Relaxed structures: Mg7Sc

In Mg7Sc, one Sc atom in 8 was replaced by Y or Hf. All runs used one cell of 64 atoms, in which the atoms and the lattice relaxed.

Mg7Sc (Fm-3m), relaxed in HSE06:
{"group": "Fm-3m", "cell": {"a": 9.074}, "sites": [["Mg", "4b", 0, 0, 0.5], ["Mg", "24d", 0, 0.25, 0.25], ["Sc", "4a", 0, 0, 0]]}

Y substituting for Sc in Mg7Sc (Fm-3m), 1 in 8, relaxed in r2SCAN:
{"group": "Fm-3m", "cell": {"a": 18.12}, "sites": [["Mg", "8c", 0.25, 0.25, 0.25], ["Mg", "24e", 0, 0, 0.2487], ["Mg", "48h", 0, 0.127, 0.127], ["Mg", "48i", 0, 0.125, 0.375], ["Mg", "96k", 0.1252, 0.1252, 0.2502], ["Sc", "4b", 0, 0, 0.5], ["Sc", "24d", 0, 0.25, 0.25], ["Y", "4a", 0, 0, 0]]}

Y substituting for Sc in Mg7Sc (Fm-3m), 1 in 8, relaxed in PBEsol:
{"group": "Fm-3m", "cell": {"a": 18.051}, "sites": [["Mg", "8c", 0.25, 0.25, 0.25], ["Mg", "24e", 0, 0, 0.2488], ["Mg", "48h", 0, 0.1269, 0.1269], ["Mg", "48i", 0, 0.125, 0.375], ["Mg", "96k", 0.1252, 0.1252, 0.2503], ["Sc", "4b", 0, 0, 0.5], ["Sc", "24d", 0, 0.25, 0.25], ["Y", "4a", 0, 0, 0]]}

Y substituting for Sc in Mg7Sc (Fm-3m), 1 in 8, relaxed in HSE06:
{"group": "Fm-3m", "cell": {"a": 18.197}, "sites": [["Mg", "8c", 0.25, 0.25, 0.25], ["Mg", "24e", 0, 0, 0.2486], ["Mg", "48h", 0, 0.1271, 0.1271], ["Mg", "48i", 0, 0.1249, 0.3751], ["Mg", "96k", 0.1252, 0.1252, 0.2502], ["Sc", "4b", 0, 0, 0.5], ["Sc", "24d", 0, 0.25, 0.25], ["Y", "4a", 0, 0, 0]]}

Hf substituting for Sc in Mg7Sc (Fm-3m), 1 in 8, relaxed in r2SCAN:
{"group": "Fm-3m", "cell": {"a": 18.048}, "sites": [["Hf", "4a", 0, 0, 0], ["Mg", "8c", 0.25, 0.25, 0.25], ["Mg", "24e", 0, 0, 0.2501], ["Mg", "48h", 0, 0.1233, 0.1233], ["Mg", "48i", 0, 0.125, 0.375], ["Mg", "96k", 0.125, 0.125, 0.25], ["Sc", "4b", 0, 0, 0.5], ["Sc", "24d", 0, 0.25, 0.25]]}

Hf substituting for Sc in Mg7Sc (Fm-3m), 1 in 8, relaxed in PBEsol:
{"group": "Fm-3m", "cell": {"a": 17.981}, "sites": [["Hf", "4a", 0, 0, 0], ["Mg", "8c", 0.25, 0.25, 0.25], ["Mg", "24e", 0, 0, 0.2501], ["Mg", "48h", 0, 0.1233, 0.1233], ["Mg", "48i", 0, 0.125, 0.375], ["Mg", "96k", 0.125, 0.125, 0.2499], ["Sc", "4b", 0, 0, 0.5], ["Sc", "24d", 0, 0.25, 0.25]]}

Hf substituting for Sc in Mg7Sc (Fm-3m), 1 in 8, relaxed in HSE06:
{"group": "Fm-3m", "cell": {"a": 18.123}, "sites": [["Hf", "4a", 0, 0, 0], ["Mg", "8c", 0.25, 0.25, 0.25], ["Mg", "24e", 0, 0, 0.2501], ["Mg", "48h", 0, 0.123, 0.123], ["Mg", "48i", 0, 0.125, 0.375], ["Mg", "96k", 0.125, 0.125, 0.2501], ["Sc", "4b", 0, 0, 0.5], ["Sc", "24d", 0, 0.25, 0.25]]}
